NdV3P3 (Pmc21)

The starting structure is that of NaGe3P3 (Pmc21), with Na replaced by Nd, and Ge replaced by V.

VASP relaxed the atoms and the lattice in PBE, with PBE PAW potentials (P, V_pv, Nd_3), a 520 eV cutoff, Gaussian smearing of 0.1 eV and 8×3×3 k-points along the computed cell's own vectors. The spins are collinear and spin–orbit coupling is left out, so no moment has an orbital part. An atom's moment is the part within a sphere round it, so the atoms' moments needn't add up to the cell's.

Computing times, on virtual CPUs of a shared Intel Xeon server
Method | k-points | Work | Runs | Total CPU time
PBE (VASP) | 8×3×3 | 1 cell of 14 atoms, relaxed | 13 | 12 h
A total includes any relaxation, mostly from another method's geometry, and further runs for band edges, spin states, other properties or references, whose cells and meshes can differ.

A machine-learned potential finds that the relaxed structure, once disturbed, distorts and gains about 7 meV per atom or more. The atoms moved far, or the cell changed much in shape, as it relaxed. So its bonds may not be those of the starting structure. The 4f electrons of Nd are frozen in the core, as in Nd³⁺, so no computed moment includes theirs. By Hund's rules the free ion has 3.27 μB, from spin and orbit together, and a crystal's field can lower that. The PBE formation energy is against the pure elements, each relaxed by the same method, and has no fitted corrections. In a test on known compounds, such values lay typically 0.05 eV per atom from measured enthalpies, and over 0.18 in one case of ten. It doesn't show whether the crystal is stable against other compounds.

Net spin moment of the 14-atom cell, without the 4f electrons of Nd: PBE gives 0.00 μB
Formation energy: PBE gives −0.575 eV/atom
Volume: PBE gives 17.63 Å³ per atom

In PBE the state given has no atom with a moment of 0.1 μB or more, and no gap or one of under 0.1 eV. Its spins started with sizes of 2.5 μB on V. The crystal was first relaxed from a start with parallel spins, and two other patterns of signs were then tried at that geometry. Both ended with much the same moments as the first. An order that wasn't tried may lie lower. The relaxation kept the symmetry of the atoms and their starting spins. Any distortions of under 0.02 Å were then averaged out.

The crystal is orthorhombic (Pmc21). Its 14-atom cell in extended XYZ format, in Å:
14
Lattice="3.5507 0 0 0 8.2879 0 0 0 8.3851" pbc="T T T"
P 0 6.214 6.656
P 0 2.074 2.463
P 1.775 6.753 3.686
P 1.775 1.535 7.878
P 1.775 2.654 5.466
P 1.775 5.634 1.274
V 0 1.244 6.229
V 0 7.044 2.037
V 0 7.685 4.92
V 0 0.603 0.727
V 1.775 7.324 7.907
V 1.775 0.964 3.714
Nd 0 4.347 4.098
Nd 0 3.941 8.29

Spin moments in μB, without the 4f electrons of Nd, in the same order of atoms:
PBE: 0.00 0.00 0.00 0.00 0.00 0.00 0.00 0.00 0.00 0.00 0.00 0.00 0.00 0.00